Relaxed structures: MgPb3Sn2Se6

In MgPb3Sn2Se6, every Se atom was replaced by S or Te. Each began in the structure of MgPb3Sn2Se6, and the atoms and the lattice relaxed within its symmetry.

MgPb3Sn2Se6 (P3m1), relaxed in r2SCAN+SOC:
{"group": "P3m1", "cell": {"a": 4.236, "c": 20.976}, "sites": [["Mg", "1a", 0, 0, 0.0012], ["Pb", "1b", "1/3", "2/3", 0.1604], ["Pb", "1b", "1/3", "2/3", 0.6678], ["Pb", "1c", "2/3", "1/3", 0.8423], ["Se", "1a", 0, 0, 0.2488], ["Se", "1a", 0, 0, 0.7551], ["Se", "1b", "1/3", "2/3", 0.4142], ["Se", "1b", "1/3", "2/3", 0.9332], ["Se", "1c", "2/3", "1/3", 0.07], ["Se", "1c", "2/3", "1/3", 0.579], ["Sn", "1a", 0, 0, 0.4972], ["Sn", "1c", "2/3", "1/3", 0.3309]]}

MgPb3Sn2S6 (P3m1), relaxed in r2SCAN+SOC:
{"group": "P3m1", "cell": {"a": 4.079, "c": 20.279}, "sites": [["Mg", "1a", 0, 0, 0.0012], ["Pb", "1b", "1/3", "2/3", 0.1594], ["Pb", "1b", "1/3", "2/3", 0.668], ["Pb", "1c", "2/3", "1/3", 0.8433], ["S", "1a", 0, 0, 0.2486], ["S", "1a", 0, 0, 0.7558], ["S", "1b", "1/3", "2/3", 0.4139], ["S", "1b", "1/3", "2/3", 0.9346], ["S", "1c", "2/3", "1/3", 0.0689], ["S", "1c", "2/3", "1/3", 0.5788], ["Sn", "1a", 0, 0, 0.497], ["Sn", "1c", "2/3", "1/3", 0.3304]]}

MgPb3Sn2Te6 (P3m1), relaxed in r2SCAN+SOC:
{"group": "P3m1", "cell": {"a": 4.506, "c": 22.211}, "sites": [["Mg", "1a", 0, 0, 0.0015], ["Pb", "1b", "1/3", "2/3", 0.1625], ["Pb", "1b", "1/3", "2/3", 0.6673], ["Pb", "1c", "2/3", "1/3", 0.8406], ["Sn", "1a", 0, 0, 0.4974], ["Sn", "1c", "2/3", "1/3", 0.3319], ["Te", "1a", 0, 0, 0.2501], ["Te", "1a", 0, 0, 0.7533], ["Te", "1b", "1/3", "2/3", 0.4144], ["Te", "1b", "1/3", "2/3", 0.9299], ["Te", "1c", "2/3", "1/3", 0.0727], ["Te", "1c", "2/3", "1/3", 0.5784]]}

MgPb3Sn2S6 (P3m1), held on the lattice of MgPb3Sn2Se6, relaxed in r2SCAN:
{"group": "P3m1", "cell": {"a": 4.243, "c": 20.985}, "sites": [["Mg", "1a", 0, 0, 0.014], ["Pb", "1b", "1/3", "2/3", 0.1683], ["Pb", "1b", "1/3", "2/3", 0.6765], ["Pb", "1c", "2/3", "1/3", 0.851], ["S", "1a", 0, 0, 0.2397], ["S", "1a", 0, 0, 0.7476], ["S", "1b", "1/3", "2/3", 0.4055], ["S", "1b", "1/3", "2/3", 0.9231], ["S", "1c", "2/3", "1/3", 0.0593], ["S", "1c", "2/3", "1/3", 0.5718], ["Sn", "1a", 0, 0, 0.5049], ["Sn", "1c", "2/3", "1/3", 0.3385]]}

MgPb3Sn2S6 (P3m1), held on the lattice of MgPb3Sn2Se6, relaxed in PBEsol:
{"group": "P3m1", "cell": {"a": 4.202, "c": 20.707}, "sites": [["Mg", "1a", 0, 0, 0.0096], ["Pb", "1b", "1/3", "2/3", 0.1659], ["Pb", "1b", "1/3", "2/3", 0.6738], ["Pb", "1c", "2/3", "1/3", 0.8481], ["S", "1a", 0, 0, 0.2427], ["S", "1a", 0, 0, 0.7499], ["S", "1b", "1/3", "2/3", 0.4084], ["S", "1b", "1/3", "2/3", 0.9259], ["S", "1c", "2/3", "1/3", 0.0629], ["S", "1c", "2/3", "1/3", 0.5742], ["Sn", "1a", 0, 0, 0.5025], ["Sn", "1c", "2/3", "1/3", 0.3362]]}

MgPb3Sn2S6 (P3m1), held on the lattice of MgPb3Sn2Se6, relaxed in r2SCAN+SOC:
{"group": "P3m1", "cell": {"a": 4.237, "c": 20.974}, "sites": [["Mg", "1a", 0, 0, 0.0151], ["Pb", "1b", "1/3", "2/3", 0.1691], ["Pb", "1b", "1/3", "2/3", 0.6771], ["Pb", "1c", "2/3", "1/3", 0.8514], ["S", "1a", 0, 0, 0.2397], ["S", "1a", 0, 0, 0.7471], ["S", "1b", "1/3", "2/3", 0.4047], ["S", "1b", "1/3", "2/3", 0.9225], ["S", "1c", "2/3", "1/3", 0.0583], ["S", "1c", "2/3", "1/3", 0.5709], ["Sn", "1a", 0, 0, 0.5053], ["Sn", "1c", "2/3", "1/3", 0.3388]]}
